Computed properties of Cu3SbTe4 (P-43m)

Cu3SbTe4 was derived from Cu3TaTe4 (P-43m) by replacing Ta by Sb.

The geometry is from PBEsol (VASP, 500 eV cutoff) under symmetry constraints. Values from the machine-learned potential PET-OMAD-S and LDA (GPAW) follow a separate relaxation.

Computing times, on virtual CPUs of a shared Intel Xeon server
Method | k-points | One run
PBEsol (VASP) | 7×7×7 | not given
LDA (GPAW) | 7×7×7 | 64 s on 2 CPUs
r2SCAN (VASP) | 7×7×7 | not given
PET-OMAD-S | n/a | under 1 s on 1 CPU
One run is the wall time to compute the 8-atom cell from scratch, at fixed geometry with those k-points, plus any analysis of its bands, orbitals and charges, which differs between methods.

The thermal expansion is from quasi-harmonic theory to first order, for the perfect crystal. Against 85 measured crystals, PBEsol's mean coefficient was typically 8% off in insulators and 12% in metals, mostly too low, and one time in ten a quarter off or more. The phonons were computed in supercells, with k-meshes of their own and a smearing of 0.3 eV. The heat capacity is that of harmonic phonons and any free electrons at the static lattice, with the work of expansion. Against 97 measured crystals, PBEsol's heat capacity was typically 1.5% off, and one time in ten 5% or more.

Method | Formation energy (eV/atom) | Volume per atom (Å³) | Mean linear thermal expansion coefficient at 300 K (10⁻⁶/K) | Heat capacity at constant pressure at 300 K (J/(K·mol of atoms))
PBEsol | 0.046 | 23.86 | 18.5 | 25.5
PET-OMAD-S | 0.054 | 24.06 | n/a | n/a
LDA | 0.051 | 23.01 | n/a | n/a

It has no band gap in PBEsol, and the states at the Fermi level are mainly Te p and Cu d.

At 0 K, PBEsol finds no imaginary vibration at the zone centre. In PBEsol it is unstable against its elements.

The crystal is cubic (P-43m). Its primitive cell in POSCAR format:
Cu3SbTe4
1.0
5.7579 0 0
0 5.7579 0
0 0 5.7579
Cu Te Sb
3 4 1
Direct
0 0.5 0
0.5 0 0
0 0 0.5
0.2929 0.7071 0.7071
0.2929 0.2929 0.2929
0.7071 0.2929 0.7071
0.7071 0.7071 0.2929
0 0 0